Tetragonal Fe2PdB2 from first principles

Fe2PdB2 was modelled from Fe2NiB2 (P4/mbm) by replacing Ni by Pd.

Method
The geometry is from PBEsol (VASP, 520 eV cutoff) under symmetry constraints. Single-point runs followed with the hybrid HSE06 (our DFT code). Values from the machine-learned potential SevenNet-0 follow a separate relaxation.

Computing times, on virtual CPUs of a shared AMD EPYC server
Method | k-points | One run
PBEsol (VASP) | 6×6×11 | not given
r2SCAN (our DFT code) | 6×6×11 | 57 s on 1 CPU
HSE06 (our DFT code) | 6×6×10 | 76 s on 8 CPUs
HISS (our DFT code) | 6×6×10 | 68 s on 8 CPUs
SevenNet-0 | n/a | under 1 s on 1 CPU
PBEsol+DMFT (w2dynamics) | 16×8×8 | not given
One run is the wall time to compute the 10-atom cell from scratch, at fixed geometry with those k-points, plus any analysis of its bands, orbitals and charges, which differs between methods. DMFT's k-points and times are for primitive cells, which can have fewer atoms, and one run covers its bands and all the iterations of its loop.

The anisotropy is the energy with the spins across an axis, as a mean over such directions, less that with them along it. Here that axis is the crystal's main axis of symmetry. It is the spin-orbit part alone, with no dipolar or shape energy, for a perfectly ordered crystal at 0 K, from the magnetic force theorem on a finer k-mesh than the one listed (in the first method, 12×12×22). In tests on 17 metals, PBEsol gave the measured sign for 16, but came within a factor of two for only 10. HSE06 tends to make a metal's bands too wide and its moments too large, so a GGA is often nearer to measurement. Bulk Fe2PdB2 was computed with parallel spins. At its relaxed geometry under PBEsol, the lower of two antiparallel starts ends about 40 meV per magnetic atom higher, and no other order was tried.

Structure
The crystal is tetragonal, P4/mbm (No. 127), with a = 5.608 Å, c = 2.964 Å. Its sites are B 4h (0.114, 0.386, 1/2); Fe 4g (0.340, 0.160, 0); Pd 2b (0, 0, 1/2).

Properties
Property | PBEsol | HSE06 | SevenNet-0
Formation energy (eV/atom) | −0.179 | n/a | −0.098
Spin moment per atom (μB) | 0.72 | 1.13 | n/a
Volume per atom (Å³) | 9.32 | n/a | 9.91
Magnetocrystalline anisotropy (positive for an easy axis), in meV/atom | −0.116 | n/a | n/a

It has no band gap in PBEsol, and the states at the Fermi level are mainly Fe d. It has none in HSE06 or HISS either. Dynamical mean-field theory (PBEsol+DMFT in w2dynamics; U = 6.6 eV and J = 0.82 eV on Fe d; U = 5.1 eV and J = 0.7 eV on Pd d) describes the paramagnet at 600 K. Such results depend on U and J. The paramagnet is a metal whose quasiparticles are damped, so its mass enhancement is rough. It has a mass enhancement of 2.6 and unscreened d moments of up to 1.1 μB.

Stability
At 0 K, PBEsol in our DFT code finds no imaginary vibration at the zone centre, though LDA in our DFT code finds it unstable, with imaginary vibration at the zone centre (down to 48i cm⁻¹).